Relaxed structures: SrTiO3

A uniaxial stress strained SrTiO3 along [111]. Positive strain is tensile. The atoms and the rest of the lattice relaxed, so that the only stress is the imposed one.

SrTiO3 (Pm-3m), -1.2% uniaxial strain along [111], relaxed in LDA (VASP):
{"group": "R-3m", "cell": {"a": 5.478, "c": 6.608}, "sites": [["O", "9e", 0, 0.5, 0], ["Sr", "3a", 0, 0, 0], ["Ti", "3b", 0, 0, 0.5]]}

SrTiO3 (Pm-3m), +1.2% uniaxial strain along [111], relaxed in LDA (VASP):
{"group": "R-3m", "cell": {"a": 5.445, "c": 6.769}, "sites": [["O", "9e", 0, 0.5, 0], ["Sr", "3a", 0, 0, 0], ["Ti", "3b", 0, 0, 0.5]]}

SrTiO3 (Pm-3m), +2.4% uniaxial strain along [111], relaxed in LDA (VASP):
{"group": "R-3m", "cell": {"a": 5.429, "c": 6.849}, "sites": [["O", "9e", 0, 0.5, 0], ["Sr", "3a", 0, 0, 0], ["Ti", "3b", 0, 0, 0.5]]}

SrTiO3 (Pm-3m), +2.4% uniaxial strain along [111], other dimensions held, relaxed in LDA (VASP):
{"group": "R-3m", "cell": {"a": 5.461, "c": 6.849}, "sites": [["O", "9e", 0, 0.5, 0], ["Sr", "3a", 0, 0, 0], ["Ti", "3b", 0, 0, 0.5]]}
